Relaxed structures: V5W4Cr

Films of V5W4Cr with (110) faces were cut to different thicknesses. Each has the bulk's composition, and bare surfaces. The in-plane lattice was held at the bulk's, and all atoms relaxed.

V5W4Cr (P4/mmm), relaxed in PBEsol:
{"group": "P4/mmm", "cell": {"a": 3.021, "c": 15.07}, "sites": [["Cr", "1d", 0.5, 0.5, 0.5], ["V", "1a", 0, 0, 0], ["V", "2g", 0, 0, 0.2037], ["V", "2g", 0, 0, 0.407], ["W", "2h", 0.5, 0.5, 0.1018], ["W", "2h", 0.5, 0.5, 0.3051]]}

The (110) surface of V5W4Cr (P4/mmm), 4.3 Å film, relaxed in r2SCAN:
20
Lattice="15.1664 0 0 0 4.2974 0 0 0 15.136" pbc="T T F"
W 4.584 0 6.547
W 10.582 0 6.547
W 1.526 0 6.564
W 13.64 0 6.564
V 0 2.149 6.554
V 3.065 2.149 6.58
V 6.138 2.149 6.632
V 9.028 2.149 6.632
V 12.101 2.149 6.58
Cr 7.583 0 6.72
Cr 7.583 2.149 8.416
V 6.138 0 8.504
V 9.028 0 8.504
V 0 0 8.582
V 3.065 0 8.556
V 12.101 0 8.556
W 1.526 2.149 8.572
W 4.584 2.149 8.589
W 10.582 2.149 8.589
W 13.64 2.149 8.572

The (110) surface of V5W4Cr (P4/mmm), 4.3 Å film, relaxed in PBEsol:
20
Lattice="15.0699 0 0 0 4.2721 0 0 0 15.136" pbc="T T F"
W 1.517 0 6.565
W 4.555 0 6.554
W 10.514 0 6.554
W 13.553 0 6.565
V 0 2.136 6.57
V 3.044 2.136 6.587
V 6.098 2.136 6.636
V 8.972 2.136 6.636
V 12.025 2.136 6.587
Cr 7.535 0 6.728
Cr 7.535 2.136 8.408
V 3.044 0 8.549
V 6.098 0 8.5
V 8.972 0 8.5
V 12.025 0 8.549
V 0 0 8.566
W 1.517 2.136 8.571
W 4.555 2.136 8.582
W 10.514 2.136 8.582
W 13.553 2.136 8.571

The (110) surface of V5W4Cr (P4/mmm), 6.4 Å film, relaxed in r2SCAN:
30
Lattice="15.1664 0 0 0 4.2974 0 0 0 17.2721" pbc="T T F"
W 1.529 0 6.485
W 4.595 0 6.501
W 10.572 0 6.501
W 13.637 0 6.485
V 0 2.149 6.507
V 3.074 2.149 6.519
V 12.092 2.149 6.519
V 6.167 2.149 6.591
V 8.999 2.149 6.591
Cr 7.583 0 6.673
V 0 0 8.636
V 3.072 0 8.636
V 6.146 0 8.636
V 9.02 0 8.636
V 12.094 0 8.636
W 1.531 2.149 8.636
W 4.594 2.149 8.636
Cr 7.583 2.149 8.636
W 10.572 2.149 8.636
W 13.635 2.149 8.636
Cr 7.583 0 10.599
V 6.167 2.149 10.681
V 8.999 2.149 10.681
W 1.529 0 10.787
W 4.595 0 10.771
W 10.572 0 10.771
W 13.637 0 10.787
V 0 2.149 10.765
V 3.074 2.149 10.753
V 12.092 2.149 10.753

The (110) surface of V5W4Cr (P4/mmm), 6.4 Å film, relaxed in PBEsol:
30
Lattice="15.0699 0 0 0 4.2721 0 0 0 17.2721" pbc="T T F"
W 1.519 0 6.494
W 4.567 0 6.513
W 10.503 0 6.513
W 13.551 0 6.494
V 0 2.136 6.522
V 3.054 2.136 6.534
V 12.016 2.136 6.534
V 6.129 2.136 6.604
V 8.941 2.136 6.604
Cr 7.535 0 6.692
V 0 0 8.636
V 3.053 0 8.636
V 6.104 0 8.636
V 8.966 0 8.636
V 12.017 0 8.636
W 1.522 2.136 8.636
W 4.567 2.136 8.636
Cr 7.535 2.136 8.636
W 10.503 2.136 8.636
W 13.548 2.136 8.636
Cr 7.535 0 10.58
V 0 2.136 10.75
V 3.054 2.136 10.738
V 6.129 2.136 10.668
V 8.941 2.136 10.668
V 12.016 2.136 10.738
W 1.519 0 10.778
W 4.567 0 10.759
W 10.503 0 10.759
W 13.551 0 10.778

The (110) surface of V5W4Cr (P4/mmm), 8.5 Å film, relaxed in r2SCAN:
40
Lattice="15.1664 0 0 0 4.2974 0 0 0 19.4081" pbc="T T F"
W 1.535 0 6.477
W 4.604 0 6.516
W 10.562 0 6.516
W 13.631 0 6.477
V 0 2.149 6.511
V 3.078 2.149 6.522
V 12.089 2.149 6.522
V 6.172 2.149 6.627
V 8.994 2.149 6.627
Cr 7.583 0 6.726
V 0 0 8.605
V 3.068 0 8.607
V 6.153 0 8.647
V 9.014 0 8.647
V 12.098 0 8.607
W 1.53 2.149 8.609
W 4.596 2.149 8.624
Cr 7.583 2.149 8.643
W 10.571 2.149 8.624
W 13.636 2.149 8.609
W 1.53 0 10.799
W 4.596 0 10.784
Cr 7.583 0 10.765
W 10.571 0 10.784
W 13.636 0 10.799
V 0 2.149 10.804
V 3.068 2.149 10.801
V 6.153 2.149 10.761
V 9.014 2.149 10.761
V 12.098 2.149 10.801
Cr 7.583 2.149 12.682
V 6.172 0 12.781
V 8.994 0 12.781
V 0 0 12.897
V 3.078 0 12.886
V 12.089 0 12.886
W 1.535 2.149 12.931
W 4.604 2.149 12.892
W 10.562 2.149 12.892
W 13.631 2.149 12.931

The (110) surface of V5W4Cr (P4/mmm), 8.5 Å film, relaxed in PBEsol:
40
Lattice="15.0699 0 0 0 4.2721 0 0 0 19.4081" pbc="T T F"
W 1.525 0 6.492
W 4.577 0 6.533
W 10.493 0 6.533
W 13.545 0 6.492
V 0 2.136 6.531
V 3.056 2.136 6.54
V 12.014 2.136 6.54
V 6.132 2.136 6.648
V 8.938 2.136 6.648
Cr 7.535 0 6.753
V 0 0 8.61
V 3.048 0 8.612
V 12.022 0 8.612
W 1.521 2.136 8.617
W 4.568 2.136 8.631
Cr 7.535 2.136 8.649
W 10.502 2.136 8.631
W 13.549 2.136 8.617
V 6.11 0 8.653
V 8.96 0 8.653
W 1.521 0 10.791
W 4.568 0 10.777
Cr 7.535 0 10.759
W 10.502 0 10.777
W 13.549 0 10.791
V 0 2.136 10.799
V 3.048 2.136 10.796
V 6.11 2.136 10.755
V 8.96 2.136 10.755
V 12.022 2.136 10.796
Cr 7.535 2.136 12.656
V 6.132 0 12.76
V 8.938 0 12.76
V 0 0 12.877
V 3.056 0 12.868
V 12.014 0 12.868
W 1.525 2.136 12.916
W 4.577 2.136 12.875
W 10.493 2.136 12.875
W 13.545 2.136 12.916
